Relaxed structures: MgCd3

Films of MgCd3 with (0001) faces were cut to different thicknesses. Each has the bulk's composition, and bare surfaces. The in-plane lattice was held at the bulk's, and all atoms relaxed.

The (0001) surface of MgCd3 (P63/mmc), 5.0 Å film, relaxed in PBEsol (VASP):
8
Lattice="6.1528 0 0 -3.0764 5.3285 0 0 0 15.502" pbc="T T F"
Cd 1.532 0.884 6.417
Cd 4.621 0.884 6.417
Cd 3.076 3.56 6.417
Mg 0 3.552 6.458
Mg 3.076 1.776 9.044
Cd 0 1.769 9.085
Cd -1.545 4.444 9.085
Cd 1.545 4.444 9.085

The (0001) surface of MgCd3 (P63/mmc), 7.5 Å film, relaxed in PBEsol (VASP):
12
Lattice="6.1528 0 0 -3.0764 5.3285 0 0 0 18.004" pbc="T T F"
Cd 1.527 0.881 6.363
Cd 4.626 0.881 6.363
Mg 0 3.552 6.388
Cd 3.076 3.566 6.363
Cd 0 1.767 9.002
Mg 3.076 1.776 9.002
Cd -1.546 4.445 9.002
Cd 1.546 4.445 9.002
Cd 1.527 0.881 11.641
Cd 4.626 0.881 11.641
Mg 0 3.552 11.616
Cd 3.076 3.566 11.641

The (0001) surface of MgCd3 (P63/mmc), 10.0 Å film, relaxed in PBEsol (VASP):
16
Lattice="6.1528 0 0 -3.0764 5.3285 0 0 0 20.506" pbc="T T F"
Cd 1.523 0.879 6.345
Cd 4.63 0.879 6.345
Cd 3.076 3.57 6.345
Mg 0 3.552 6.394
Mg 3.076 1.776 8.932
Cd 0 1.769 8.97
Cd -1.545 4.444 8.97
Cd 1.545 4.444 8.97
Cd 1.532 0.884 11.536
Cd 4.621 0.884 11.536
Cd 3.076 3.56 11.536
Mg 0 3.552 11.574
Mg 3.076 1.776 14.112
Cd 0 1.759 14.161
Cd -1.553 4.449 14.161
Cd 1.553 4.449 14.161
